Ti2CrCN2 (I4mm)

The starting structure is that of TiN (Fm-3m), with 1/3 of the N replaced by C and 1/3 of the Ti replaced by Cr in one ordered arrangement.

How was it computed?
We optimised the atoms and lattice with plane-wave r2SCAN in our DFT code, keeping the symmetry. We then ran optB86b-vdW (VASP) on the result. For comparison we relaxed it with PBEsol (our DFT code) and the machine-learned potential PET-OMat-S.

Computing times, on virtual CPUs of a shared AMD EPYC server
Method | k-points | One run
r2SCAN (our DFT code) | 13×13×13 | 86 s on 2 CPUs
r2SCAN (VASP) | 13×13×13 | not given
PBEsol (our DFT code) | 13×13×13 | 1.7 min on 1 CPU
optB86b-vdW (VASP) | 13×13×13 | not given
OFR2 (VASP) | 13×13×13 | not given
r2SCAN (our DFT code, second run) | 13×13×13 | 93 s on 1 CPU
HSE06 (our DFT code) | 8×8×8 | 53 s on 4 CPUs
HSE06 (VASP) | 8×8×8 | not given
PET-OMat-S | n/a | under 1 s on 1 CPU
PBEsol+DMFT (w2dynamics) | 12×12×12 | not given
One run is the wall time to compute the 6-atom cell from scratch, at fixed geometry with those k-points, plus any analysis of its bands, orbitals and charges, which differs between methods. DMFT's k-points and times are for primitive cells, which can have fewer atoms, and one run covers its bands and all the iterations of its loop.

r2SCAN tends to overstate a metal's moments. The formation energy's elemental references include diamond-cubic C. The density of states is a broadened average over interpolated bands, and can be 20% or more from the value at the Fermi level itself. Bulk Ti2CrCN2 was computed with parallel spins. At its relaxed geometry under PBEsol, the lower of two antiparallel starts ends about 60 meV per magnetic atom lower, so the moment, gap and stability given are not the ground state's.

Where are the atoms?
The crystal is tetragonal (I4mm). Its primitive cell in POSCAR format:
Ti2CrCN2
1.0
0 -3.0009 0
-3.0009 0 0
-1.5004 1.5004 -6.3197
C N Ti Cr
1 2 2 1
Direct
0.8337 0.1663 0.6674
0.1642 0.8358 0.3285
0.5011 0.4989 0.0023
0.6655 0.3345 0.331
0.3375 0.6625 0.675
0.9979 0.0021 0.9959

What does the calculation predict?
Method | Formation energy (eV/atom) | Bulk modulus (GPa) | Density of states within 0.4 eV of E_F (states/eV per atom) | Shear modulus (GPa)
r2SCAN | −1.291 | n/a | 0.24 | n/a
PBEsol | −1.159 | 278 | 0.40 | 192
PET-OMat-S | −1.057 | 240 | n/a | 147
optB86b-vdW | n/a | n/a | 0.37 | n/a

What is known of its stability?
At 0 K, PBEsol finds no imaginary vibration at the zone centre.